Mg4Zn4Te5Se3 (Pm)

Mg4Zn4Te5Se3 was built from MgZnO2 (P3m1; itself made from ZnO by substitution) by replacing O by Se, then replacing 62.5% of the Se by Te in an ordered pattern.

The geometry is from PBE (VASP, 450 eV cutoff) under symmetry constraints. Single-point runs followed with the hybrid HSE06@PBE (GPAW).

Computing times, on virtual CPUs of a shared server
Method | k-points | One run
PBE (VASP) | 6×4×2 | not given
GLLB-SC (GPAW) | 6×4×2 | 2.1 min on 6 CPUs
HSE06@PBE (GPAW) | 3×2×1 | 3.5 min on 4 CPUs
One run is the wall time to compute the 16-atom cell from scratch, at fixed geometry with those k-points, plus any analysis of its bands, orbitals and charges, which differs between methods.

Spin-orbit coupling is left out of the properties listed below, though the crystal holds Te.

The crystal is monoclinic (Pm). Its primitive cell in extended XYZ format, in Å:
16
Lattice="-2.1763 -3.7695 0 -6.5158 3.7619 0.001 0.0016 -0.0009 -14.3566" pbc="T T T"
Te -4.344 -0.005 -8.261
Te -6.543 1.265 -11.629
Te -4.334 -0.011 -0.687
Te -6.568 1.279 -4.513
Te -2.137 1.234 -4.509
Se -6.505 3.756 -8.235
Se -2.142 1.237 -11.648
Se -0.009 0.005 -0.686
Mg -4.361 0.005 -3.498
Mg -6.514 3.761 -3.294
Mg -6.627 1.313 -7.346
Mg -2.054 1.186 -7.293
Zn -4.257 -0.055 -10.915
Zn -0.085 0.049 -10.751
Zn -6.601 1.298 -14.289
Zn -2.08 1.201 -14.166

Property | Method and value
Band gap (eV) | PBE gives 1.17, HSE06@PBE gives 1.96
Formation energy (eV/atom) | PBE gives −0.741
Volume per atom (Å³) | PBE gives 29.38

In PBE the gap is direct in this ordered cell; the valence edge is mainly Te p.

At 0 K, the machine-learned potential PET-OMat-S+D3(BJ) finds no imaginary vibration in a supercell of 32 atoms. Its PBE energy of mixing from MgZnSe2 and MgZnTe2 in the P3m1 structure is +31 meV/atom.